Relaxed structures: NiAu2In

Films of NiAu2In with (100) faces were cut to different thicknesses. Each has the bulk's composition, and bare surfaces. Indices refer to the conventional cell of the ordered crystal (I4/mmm). On the tetragonal axes of the simpler crystal in which Ni and In aren't told apart, (100) is of the type {110}. The in-plane lattice was held at the bulk's, and all atoms relaxed.

NiAu2In (I4/mmm), relaxed in r2SCAN:
{"group": "I4/mmm", "cell": {"a": 4.095, "c": 7.843}, "sites": [["Au", "4d", 0, 0.5, 0.25], ["In", "2b", 0, 0, 0.5], ["Ni", "2a", 0, 0, 0]]}

The (100) surface of NiAu2In (I4/mmm), 4.0 Å film, relaxed in r2SCAN:
8
Lattice="4.0946 0 0 0 7.8431 0 0 0 15.018" pbc="T T F"
In 2.047 0 5.793
Au 0 2.511 6.669
Au 0 5.332 6.669
Ni 0 0 7.381
Ni 2.047 3.922 7.637
Au 2.047 1.411 8.349
Au 2.047 6.432 8.349
In 0 3.922 9.225

The (100) surface of NiAu2In (I4/mmm), 4.0 Å film, relaxed in PBEsol:
8
Lattice="4.0361 0 0 0 7.9033 0 0 0 15.018" pbc="T T F"
In 2.018 0 5.797
Au 0 2.527 6.691
Au 0 5.377 6.691
Ni 0 0 7.428
Ni 2.018 3.952 7.59
Au 2.018 1.425 8.327
Au 2.018 6.478 8.327
In 0 3.952 9.221

The (100) surface of NiAu2In (I4/mmm), 6.1 Å film, relaxed in r2SCAN:
12
Lattice="4.0946 0 0 0 7.8431 0 0 0 17.036" pbc="T T F"
In 2.047 0 6.186
Au 0 2 6.462
Au 0 5.844 6.462
Ni 2.047 3.922 6.893
Ni 0 0 8.518
Au 2.047 1.721 8.518
In 0 3.922 8.518
Au 2.047 6.122 8.518
Ni 2.047 3.922 10.143
Au 0 2 10.574
Au 0 5.844 10.574
In 2.047 0 10.85

The (100) surface of NiAu2In (I4/mmm), 6.1 Å film, relaxed in PBEsol:
12
Lattice="4.0361 0 0 0 7.9033 0 0 0 17.036" pbc="T T F"
In 2.018 0 6.267
Au 0 2.008 6.5
Au 0 5.895 6.5
Ni 2.018 3.952 6.866
Ni 0 0 8.518
Au 2.018 1.782 8.518
In 0 3.952 8.518
Au 2.018 6.121 8.518
Ni 2.018 3.952 10.17
Au 0 2.008 10.536
Au 0 5.895 10.536
In 2.018 0 10.769

The (100) surface of NiAu2In (I4/mmm), 8.1 Å film, relaxed in r2SCAN:
16
Lattice="4.0946 0 0 0 7.8431 0 0 0 19.0539" pbc="T T F"
In 2.047 0 6.025
Au 0 1.967 6.386
Au 0 5.876 6.386
Ni 2.047 3.922 6.844
Au 2.047 1.696 8.403
In 0 3.922 8.406
Au 2.047 6.147 8.403
Ni 0 0 8.979
Ni 2.047 3.922 10.075
In 2.047 0 10.648
Au 0 2.225 10.651
Au 0 5.618 10.651
Ni 0 0 12.21
Au 2.047 1.955 12.668
Au 2.047 5.888 12.668
In 0 3.922 13.029

The (100) surface of NiAu2In (I4/mmm), 8.1 Å film, relaxed in PBEsol:
16
Lattice="4.0361 0 0 0 7.9033 0 0 0 19.0539" pbc="T T F"
In 2.018 0 6.227
Au 0 1.973 6.491
Au 0 5.931 6.491
Ni 2.018 3.952 6.831
Au 2.018 1.826 8.484
In 0 3.952 8.481
Au 2.018 6.078 8.484
Ni 0 0 8.722
Ni 2.018 3.952 10.332
In 2.018 0 10.573
Au 0 2.126 10.57
Au 0 5.777 10.57
Ni 0 0 12.223
Au 2.018 1.979 12.563
Au 2.018 5.924 12.563
In 0 3.952 12.827
